CsBa2TlI6 (R3)

CsBa2TlI6 was modelled from KBa2TlI6 (R3) by replacing K by Cs.

How was it computed?
Structure relaxed by r2SCAN in our DFT code. Also run on that structure: the hybrid HSE06 (VASP). Relaxed separately: PBEsol (our DFT code) and the machine-learned potential PET-MAD-S 1.6.

Computing times, on virtual CPUs of a shared Intel Xeon server
Method | k-points | One run
r2SCAN (our DFT code) | 4×4×4 | 3.1 min on 2 CPUs
PBEsol (our DFT code) | 4×4×4 | 2.1 min on 1 CPU
TASK (VASP) | 4×4×4 | not given
r2SCAN+D4 (our DFT code) | 4×4×4 | 2.3 min on 4 CPUs
HISS (our DFT code) | 2×2×2 | 1.8 min on 2 CPUs
HSE06 (VASP) | 2×2×2 | not given
PET-MAD-S 1.6 | n/a | under 1 s on 1 CPU
One run is the wall time to compute the 10-atom cell from scratch, at fixed geometry with those k-points, plus any analysis of its bands, orbitals and charges, which differs between methods.

Spin-orbit coupling is left out of the properties listed below, though the crystal holds I and Tl. The formation energy's elemental references include the I2 molecule.

Where are the atoms?
The crystal is trigonal (R3). Its primitive cell in extended XYZ format, in Å:
10
Lattice="4.5539 2.6292 7.7307 -4.5539 2.6292 7.7307 0 -5.2584 7.7307" pbc="T T T"
Cs 0 0 22.837
I -1.804 2.808 10.26
I 3.334 0.158 10.26
I -1.53 -2.967 10.26
I -2.545 0.442 14.078
I 1.655 1.983 14.078
I 0.889 -2.425 14.078
Ba 0 0 16.4
Ba 0 0 4.628
Tl 0 0 11.66

Cs has 6 I at 3.81 to 3.99 Å; Ba has 6 I at 3.43 to 3.47 Å; Tl has 6 I at 3.54 to 3.62 Å.

What does the calculation predict?
Property | r2SCAN | HSE06 | PBEsol | PET-MAD-S 1.6
Band gap (eV) | 4.37 | 4.80 | 3.90 | n/a
Formation energy (eV/atom) | −1.867 | n/a | −1.663 | −1.871
Volume per atom (Å³) | 55.54 | n/a | 52.39 | 54.84
Bulk modulus (GPa) | n/a | n/a | 12 | 12
Harmonic-mean electron mass (m_e) | 1.357 | n/a | n/a | n/a
Harmonic-mean hole mass (m_e) | 2.84 | n/a | 2.50 | n/a

In r2SCAN the valence edge is mainly I p.

What is known of its stability?
At 0 K, r2SCAN finds a vibration that is very soft or unstable.